Magnetic moments of Er2Mn2Ga3 (Pnma)

The starting structure is that of Ce2Ru2In3 (Pnma), with Ce replaced by Er, Ru replaced by Mn, and In replaced by Ga.

Method
VASP relaxed the atoms and the lattice in PBE, with PBE PAW potentials (Mn_pv, Ga_d, Er_3), a 520 eV cutoff, Gaussian smearing of 0.1 eV and 2×6×4 k-points along the computed cell's own vectors. The spins are collinear and spin–orbit coupling is left out, so no moment has an orbital part. An atom's moment is the part within a sphere round it, so the atoms' moments needn't add up to the cell's. In a test, such moments on V to Ni lay typically 0.2 to 0.4 μB from measured ordered moments. In a test, a search of spin orders like the one below ended with antiparallel spins for three in four known antiferromagnets, and with parallel ones for seven in eight ferromagnets.

Computing times, on virtual CPUs of a shared server
Method | k-points | Work | Runs | Total CPU time
PBE (VASP) | 2×6×4 | 1 cell of 28 atoms, relaxed | 6 | 23 h
A total includes any relaxation, mostly from another method's geometry, and further runs for band edges, spin states, other properties or references, whose cells and meshes can differ.

The atoms moved far, or the cell changed much in shape, as it relaxed. So its bonds may not be those of the starting structure. The 4f electrons of Er are frozen in the core, as in Er³⁺, so no computed moment includes theirs. By Hund's rules the free ion has 9 μB, from spin and orbit together, and a crystal's field can lower that. The PBE formation energy is against the pure elements, each relaxed by the same method, and has no fitted corrections. In a test on known compounds, such values lay typically 0.05 eV per atom from measured enthalpies, and over 0.18 in one case of ten. It doesn't show whether the crystal is stable against other compounds.

Results
Net spin moment of the 28-atom cell, without the 4f electrons of Er: PBE gives 22.71 μB
Formation energy: PBE gives −0.318 eV/atom
Volume: PBE gives 18.83 Å³ per atom

In PBE the state given has parallel spins, and no gap or one of under 0.1 eV. Its spins started with sizes of 4 μB on Mn. The crystal was first relaxed from a start with parallel spins, and two other patterns of signs were then tried at that geometry. The first state is the one given. The nearest other had antiparallel spins that don't cancel, with a net moment of 11.61 μB for this cell, and lay 27 meV per atom of Mn above it. An order that wasn't tried may lie lower. The relaxation kept the symmetry of the atoms and their starting spins. Any distortions of under 0.02 Å were then averaged out.

Structure
The crystal is orthorhombic (Pnma). Its 28-atom cell in extended XYZ format, in Å:
28
Lattice="18.3699 0 0 0 4.1885 0 0 0 6.8521" pbc="T T T"
Mn 9.674 1.047 2.382
Mn 14.151 1.047 3.668
Mn 0.489 1.047 1.044
Mn 4.966 1.047 6.61
Mn 17.881 3.141 5.808
Mn 13.404 3.141 0.242
Mn 4.219 3.141 3.184
Mn 8.696 3.141 4.47
Ga 3.477 1.047 4.507
Ga 17.507 3.141 1.429
Ga 10.048 1.047 4.855
Ga 3.252 1.047 1.837
Ga 5.708 3.141 1.081
Ga 12.436 1.047 1.59
Ga 8.322 3.141 1.997
Ga 15.118 3.141 5.016
Ga 14.893 3.141 2.345
Ga 5.933 3.141 5.263
Ga 0.863 1.047 5.423
Ga 12.662 1.047 5.771
Er 2.718 3.141 6.608
Er 6.467 1.047 3.182
Er 16.967 1.047 3.582
Er 10.588 3.141 0.156
Er 15.652 1.047 0.244
Er 11.903 3.141 3.67
Er 7.782 1.047 6.696
Er 1.403 3.141 3.27

Spin moments in μB, without the 4f electrons of Er, in the same order of atoms:
PBE: 3.17 3.06 3.17 3.06 3.17 3.06 3.06 3.17 −0.06 −0.10 −0.10 −0.07 −0.06 −0.07 −0.10 −0.07 −0.06 −0.07 −0.10 −0.06 −0.18 −0.18 −0.28 −0.28 −0.18 −0.18 −0.28 −0.28